Relaxed structures: CaZnO2

Biaxial strain was applied to CaZnO2 in the (001) plane. Positive strain is tensile. Indices refer to the conventional cell of the ordered crystal (Pmmn). The atoms and the rest of the lattice relaxed, so that the only stress is the imposed one.

CaZnO2 (Pmmn), -2.4% biaxial strain in the (001) plane, relaxed in PBEsol (VASP):
{"group": "Pmmn", "origin": 2, "cell": {"a": 3.097, "b": 4.538, "c": 6.392}, "sites": [["Ca", "2a", 0.25, 0.25, 0.8572], ["O", "2b", 0.25, 0.75, 0.4037], ["O", "2b", 0.25, 0.75, 0.8624], ["Zn", "2a", 0.25, 0.25, 0.3781]]}

CaZnO2 (Pmmn), -1.2% biaxial strain in the (001) plane, relaxed in PBEsol (VASP):
{"group": "Pmmn", "origin": 2, "cell": {"a": 3.135, "b": 4.594, "c": 6.334}, "sites": [["Ca", "2a", 0.25, 0.25, 0.8575], ["O", "2b", 0.25, 0.75, 0.404], ["O", "2b", 0.25, 0.75, 0.8626], ["Zn", "2a", 0.25, 0.25, 0.3778]]}

CaZnO2 (Pmmn), +1.2% biaxial strain in the (001) plane, relaxed in PBEsol (VASP):
{"group": "Pmmn", "origin": 2, "cell": {"a": 3.211, "b": 4.706, "c": 6.233}, "sites": [["Ca", "2a", 0.25, 0.25, 0.8579], ["O", "2b", 0.25, 0.75, 0.4044], ["O", "2b", 0.25, 0.75, 0.8632], ["Zn", "2a", 0.25, 0.25, 0.377]]}

CaZnO2 (Pmmn), +2.4% biaxial strain in the (001) plane, relaxed in PBEsol (VASP):
{"group": "Pmmn", "origin": 2, "cell": {"a": 3.249, "b": 4.762, "c": 6.19}, "sites": [["Ca", "2a", 0.25, 0.25, 0.8581], ["O", "2b", 0.25, 0.75, 0.4045], ["O", "2b", 0.25, 0.75, 0.8636], ["Zn", "2a", 0.25, 0.25, 0.3766]]}

CaZnO2 (Pmmn), +2.4% biaxial strain in the (001) plane, other dimensions held, relaxed in PBEsol (VASP):
{"group": "Pmmn", "origin": 2, "cell": {"a": 3.249, "b": 4.762, "c": 6.281}, "sites": [["Ca", "2a", 0.25, 0.25, 0.8579], ["O", "2b", 0.25, 0.75, 0.4043], ["O", "2b", 0.25, 0.75, 0.863], ["Zn", "2a", 0.25, 0.25, 0.3779]]}
